Relaxed structures: AgInO2

In AgInO2, a fraction x of the Ag atoms was replaced by Au. Every composition used one cell of 16 atoms with 4 of these sites, and the atoms and the lattice relaxed.

AgInO2 (R-3m), relaxed in r2SCANh:
{"group": "R-3m", "cell": {"a": 3.277, "c": 18.901}, "sites": [["Ag", "3a", 0, 0, 0], ["In", "3b", 0, 0, 0.5], ["O", "6c", 0, 0, 0.1101]]}

Ag3AuIn4O8 (R-3m), relaxed in PBEsol:
{"group": "R-3m", "cell": {"a": 6.572, "c": 18.78}, "sites": [["Ag", "9e", 0, 0.5, 0], ["Au", "3a", 0, 0, 0], ["In", "3b", 0, 0, 0.5], ["In", "9d", 0, 0.5, 0.5], ["O", "6c", 0, 0, 0.1072], ["O", "18h", 0.0021, 0.501, 0.8896]]}

Ag3AuIn4O8 (R-3m), relaxed in r2SCAN:
{"group": "R-3m", "cell": {"a": 6.577, "c": 18.903}, "sites": [["Ag", "9e", 0, 0.5, 0], ["Au", "3a", 0, 0, 0], ["In", "3b", 0, 0, 0.5], ["In", "9d", 0, 0.5, 0.5], ["O", "6c", 0, 0, 0.1073], ["O", "18h", 0.0023, 0.5011, 0.889]]}

Ag3AuIn4O8 (R-3m), relaxed in r2SCANh:
{"group": "R-3m", "cell": {"a": 6.562, "c": 18.847}, "sites": [["Ag", "9e", 0, 0.5, 0], ["Au", "3a", 0, 0, 0], ["In", "3b", 0, 0, 0.5], ["In", "9d", 0, 0.5, 0.5], ["O", "6c", 0, 0, 0.1073], ["O", "18h", 0.0023, 0.5012, 0.8889]]}

AgAuIn2O4 (P2/m), relaxed in HSE06:
{"group": "P2/m", "cell": {"a": 5.717, "b": 3.31, "c": 6.53, "beta": 106.88}, "sites": [["Ag", "1e", 0.5, 0.5, 0], ["Au", "1a", 0, 0, 0], ["In", "1f", 0, 0.5, 0.5], ["In", "1g", 0.5, 0, 0.5], ["O", "2m", 0.1058, 0, 0.3247], ["O", "2n", 0.3845, 0.5, 0.6622]]}

AgAuIn2O4 (P2/m), relaxed in PBEsol:
{"group": "P2/m", "cell": {"a": 5.691, "b": 3.297, "c": 6.517, "beta": 106.83}, "sites": [["Ag", "1e", 0.5, 0.5, 0], ["Au", "1a", 0, 0, 0], ["In", "1f", 0, 0.5, 0.5], ["In", "1g", 0.5, 0, 0.5], ["O", "2m", 0.106, 0, 0.324], ["O", "2n", 0.3862, 0.5, 0.6657]]}

AgAuIn2O4 (P2/m), relaxed in r2SCAN:
{"group": "P2/m", "cell": {"a": 5.699, "b": 3.301, "c": 6.551, "beta": 106.75}, "sites": [["Ag", "1e", 0.5, 0.5, 0], ["Au", "1a", 0, 0, 0], ["In", "1f", 0, 0.5, 0.5], ["In", "1g", 0.5, 0, 0.5], ["O", "2m", 0.1061, 0, 0.3246], ["O", "2n", 0.3852, 0.5, 0.6637]]}

AgAuIn2O4 (P2/m), relaxed in r2SCANh:
{"group": "P2/m", "cell": {"a": 5.686, "b": 3.293, "c": 6.531, "beta": 106.76}, "sites": [["Ag", "1e", 0.5, 0.5, 0], ["Au", "1a", 0, 0, 0], ["In", "1f", 0, 0.5, 0.5], ["In", "1g", 0.5, 0, 0.5], ["O", "2m", 0.106, 0, 0.3247], ["O", "2n", 0.3849, 0.5, 0.6631]]}

AgAu3In4O8 (R-3m), relaxed in PBEsol:
{"group": "R-3m", "cell": {"a": 6.6, "c": 18.617}, "sites": [["Ag", "3b", 0, 0, 0.5], ["Au", "9d", 0, 0.5, 0.5], ["In", "3a", 0, 0, 0], ["In", "9e", 0, 0.5, 0], ["O", "6c", 0, 0, 0.3874], ["O", "18h", 0.0024, 0.5012, 0.6089]]}

AgAu3In4O8 (R-3m), relaxed in r2SCAN:
{"group": "R-3m", "cell": {"a": 6.612, "c": 18.702}, "sites": [["Ag", "3b", 0, 0, 0.5], ["Au", "9d", 0, 0.5, 0.5], ["In", "3a", 0, 0, 0], ["In", "9e", 0, 0.5, 0], ["O", "6c", 0, 0, 0.3865], ["O", "18h", 0.0027, 0.5013, 0.6093]]}

AgAu3In4O8 (R-3m), relaxed in r2SCANh:
{"group": "R-3m", "cell": {"a": 6.596, "c": 18.641}, "sites": [["Ag", "3b", 0, 0, 0.5], ["Au", "9d", 0, 0.5, 0.5], ["In", "3a", 0, 0, 0], ["In", "9e", 0, 0.5, 0], ["O", "6c", 0, 0, 0.3863], ["O", "18h", 0.0028, 0.5014, 0.6093]]}

AuInO2 (R-3m), relaxed in HSE06:
{"group": "R-3m", "cell": {"a": 3.327, "c": 18.461}, "sites": [["Au", "3a", 0, 0, 0], ["In", "3b", 0, 0, 0.5], ["O", "6c", 0, 0, 0.1107]]}

AuInO2 (R-3m), relaxed in r2SCANh:
{"group": "R-3m", "cell": {"a": 3.311, "c": 18.487}, "sites": [["Au", "3a", 0, 0, 0], ["In", "3b", 0, 0, 0.5], ["O", "6c", 0, 0, 0.1106]]}
